Relaxed structures: TiCoGe

Films of TiCoGe with (10-10) faces were cut to different thicknesses. Each has the bulk's composition, and bare surfaces. Indices refer to the conventional cell of the ordered crystal (P63mc). The in-plane lattice was held at the bulk's, and all atoms relaxed.

TiCoGe (P63mc), relaxed in r2SCAN:
{"group": "P6_3mc", "cell": {"a": 3.968, "c": 6.084}, "sites": [["Co", "2b", "1/3", "2/3", 0.1655], ["Ge", "2b", "1/3", "2/3", 0.7646], ["Ti", "2a", 0, 0, 0.0015]]}

The (10-10) surface of TiCoGe (P63mc), 3.4 Å film, spin-polarized, relaxed in r2SCAN:
6
Lattice="3.9678 0 0 0 6.0837 0 0 0 15.2905" pbc="T T F"
Co 0 1.95 6.475
Ge 0 4.477 6.498
Ti 1.984 0.074 7.477
Ti 1.984 3.116 7.814
Ge 0 1.435 8.793
Co 0 4.992 8.815

The (10-10) surface of TiCoGe (P63mc), 3.4 Å film, spin-polarized, relaxed in PBEsol:
6
Lattice="3.9675 0 0 0 5.9617 0 0 0 15.2905" pbc="T T F"
Ge 0 4.37 6.424
Co 0 1.984 6.616
Ti 1.984 0.016 7.553
Ti 1.984 2.997 7.738
Co 0 4.965 8.675
Ge 0 1.389 8.866

The (10-10) surface of TiCoGe (P63mc), 6.9 Å film, relaxed in r2SCAN:
12
Lattice="3.9678 0 0 0 6.0837 0 0 0 18.7263" pbc="T T F"
Co 0 2.103 6.542
Ge 0 4.458 6.487
Ti 1.984 3.025 7.661
Ti 1.984 6.017 7.686
Ge 0 1.423 8.775
Co 0 5.1 8.802
Co 1.984 2.058 9.924
Ge 1.984 4.465 9.951
Ti 0 2.975 11.04
Ti 0 6.067 11.065
Ge 1.984 1.416 12.239
Co 1.984 5.145 12.184

The (10-10) surface of TiCoGe (P63mc), 6.9 Å film, relaxed in PBEsol:
12
Lattice="3.9675 0 0 0 5.9617 0 0 0 18.7263" pbc="T T F"
Co 0 2.023 6.549
Ge 0 4.411 6.482
Ti 1.984 2.973 7.634
Ti 1.984 5.925 7.654
Ge 0 1.4 8.787
Co 0 4.95 8.816
Co 1.984 1.97 9.91
Ge 1.984 4.381 9.94
Ti 0 2.945 11.073
Ti 0 5.954 11.093
Ge 1.984 1.43 12.245
Co 1.984 5.003 12.178

The (10-10) surface of TiCoGe (P63mc), 10.3 Å film, relaxed in r2SCAN:
18
Lattice="3.9678 0 0 0 6.0837 0 0 0 22.1621" pbc="T T F"
Ge 0 4.443 6.464
Co 0 2.113 6.55
Ti 1.984 3.028 7.683
Ti 1.984 6.043 7.713
Ge 0 1.43 8.794
Co 0 5.101 8.762
Co 1.984 2.039 9.918
Ge 1.984 4.466 9.952
Ti 0 3.006 11.081
Ti 0 6.048 11.081
Ge 1.984 1.424 12.21
Co 1.984 5.081 12.244
Co 0 2.059 13.4
Ge 0 4.471 13.368
Ti 1.984 3.001 14.449
Ti 1.984 6.07 14.479
Co 0 5.154 15.612
Ge 0 1.401 15.698

The (10-10) surface of TiCoGe (P63mc), 10.3 Å film, relaxed in PBEsol:
18
Lattice="3.9675 0 0 0 5.9617 0 0 0 22.1621" pbc="T T F"
Ge 0 4.41 6.464
Co 0 2.029 6.552
Ti 1.984 2.987 7.648
Ti 1.984 5.939 7.665
Ge 0 1.394 8.79
Co 0 4.923 8.801
Co 1.984 1.992 9.907
Ge 1.984 4.407 9.957
Ti 0 2.953 11.074
Ti 0 5.934 11.088
Ge 1.984 1.426 12.205
Co 1.984 4.972 12.255
Co 0 1.943 13.361
Ge 0 4.374 13.372
Ti 1.984 0.006 14.514
Ti 1.984 2.958 14.497
Co 0 5.01 15.611
Ge 0 1.43 15.698

The (10-10) surface of TiCoGe (P63mc), 13.7 Å film, relaxed in r2SCAN:
24
Lattice="3.9678 0 0 0 6.0837 0 0 0 25.5979" pbc="T T F"
Ge 0 4.442 6.461
Co 0 2.108 6.551
Ti 1.984 3.024 7.677
Ti 1.984 6.038 7.706
Ge 0 1.429 8.794
Co 0 5.096 8.761
Co 1.984 2.046 9.922
Ge 1.984 4.473 9.946
Ti 0 3.023 11.086
Ti 0 6.065 11.086
Ge 1.984 1.43 12.218
Co 1.984 5.078 12.233
Co 0 2.037 13.365
Ge 0 4.472 13.38
Ti 1.984 3.023 14.512
Ti 1.984 6.065 14.512
Ge 0 1.431 15.652
Co 0 5.088 15.676
Co 1.984 2.054 16.837
Ge 1.984 4.471 16.804
Ti 0 2.996 17.892
Ti 0 6.065 17.921
Co 1.984 5.15 19.047
Ge 1.984 1.4 19.137

The (10-10) surface of TiCoGe (P63mc), 13.7 Å film, relaxed in PBEsol:
24
Lattice="3.9675 0 0 0 5.9617 0 0 0 25.5979" pbc="T T F"
Ge 0 4.398 6.455
Co 0 2.025 6.559
Ti 1.984 2.982 7.65
Ti 1.984 5.94 7.665
Ge 0 1.404 8.798
Co 0 4.942 8.783
Co 1.984 1.996 9.918
Ge 1.984 4.409 9.944
Ti 0 2.969 11.088
Ti 0 5.945 11.094
Ge 1.984 1.414 12.211
Co 1.984 4.942 12.239
Co 0 1.961 13.358
Ge 0 4.395 13.387
Ti 1.984 2.964 14.504
Ti 1.984 5.95 14.51
Ge 0 1.428 15.654
Co 0 4.977 15.68
Co 1.984 1.961 16.814
Ge 1.984 4.384 16.8
Ti 0 0.002 17.948
Ti 0 2.959 17.933
Co 1.984 5.006 19.039
Ge 1.984 1.417 19.143
